Relaxed structures: Pd5B

A uniaxial stress strained Pd5B along [110]. Positive strain is tensile. The atoms and the rest of the lattice relaxed, so that the only stress is the imposed one.

Pd5B (I4/mmm), unstable to distortion according to a learned potential, relaxed in PBE (VASP):
{"group": "I4/mmm", "cell": {"a": 3.113, "c": 17.691}, "sites": [["B", "2a", 0, 0, 0], ["Pd", "2b", 0, 0, 0.5], ["Pd", "4e", 0, 0, 0.1117], ["Pd", "4e", 0, 0, 0.2957]]}

Pd5B (I4/mmm), unstable to distortion according to a learned potential, relaxed in r2SCAN+rVV10 (VASP):
{"group": "I4/mmm", "cell": {"a": 3.095, "c": 17.384}, "sites": [["B", "2a", 0, 0, 0], ["Pd", "2b", 0, 0, 0.5], ["Pd", "4e", 0, 0, 0.1128], ["Pd", "4e", 0, 0, 0.2955]]}

Pd5B (I4/mmm), -2.4% uniaxial strain along [110], relaxed in PBE (VASP):
{"group": "Fmmm", "cell": {"a": 4.297, "b": 4.39, "c": 18.042}, "sites": [["B", "4a", 0, 0, 0], ["Pd", "4b", 0, 0, 0.5], ["Pd", "8i", 0, 0, 0.1103], ["Pd", "8i", 0, 0, 0.2963]]}

Pd5B (I4/mmm), -1.2% uniaxial strain along [110], relaxed in PBE (VASP):
{"group": "Fmmm", "cell": {"a": 4.349, "b": 4.396, "c": 17.863}, "sites": [["B", "4a", 0, 0, 0], ["Pd", "4b", 0, 0, 0.5], ["Pd", "8i", 0, 0, 0.111], ["Pd", "8i", 0, 0, 0.296]]}

Pd5B (I4/mmm), +1.2% uniaxial strain along [110], relaxed in PBE (VASP):
{"group": "Fmmm", "cell": {"a": 4.41, "b": 4.455, "c": 17.526}, "sites": [["B", "4a", 0, 0, 0], ["Pd", "4b", 0, 0, 0.5], ["Pd", "8i", 0, 0, 0.1124], ["Pd", "8i", 0, 0, 0.2955]]}

Pd5B (I4/mmm), +2.4% uniaxial strain along [110], relaxed in PBE (VASP):
{"group": "Fmmm", "cell": {"a": 4.419, "b": 4.508, "c": 17.369}, "sites": [["B", "4a", 0, 0, 0], ["Pd", "4b", 0, 0, 0.5], ["Pd", "8i", 0, 0, 0.1131], ["Pd", "8i", 0, 0, 0.2952]]}

Pd5B (I4/mmm), +2.4% uniaxial strain along [110], relaxed in r2SCAN+rVV10 (VASP):
{"group": "Fmmm", "cell": {"a": 4.393, "b": 4.482, "c": 17.074}, "sites": [["B", "4a", 0, 0, 0], ["Pd", "4b", 0, 0, 0.5], ["Pd", "8i", 0, 0, 0.1141], ["Pd", "8i", 0, 0, 0.2951]]}

Pd5B (I4/mmm), +2.4% uniaxial strain along [110], other dimensions held, relaxed in PBE (VASP):
{"group": "Fmmm", "cell": {"a": 4.402, "b": 4.508, "c": 17.691}, "sites": [["B", "4a", 0, 0, 0], ["Pd", "4b", 0, 0, 0.5], ["Pd", "8i", 0, 0, 0.1118], ["Pd", "8i", 0, 0, 0.2956]]}
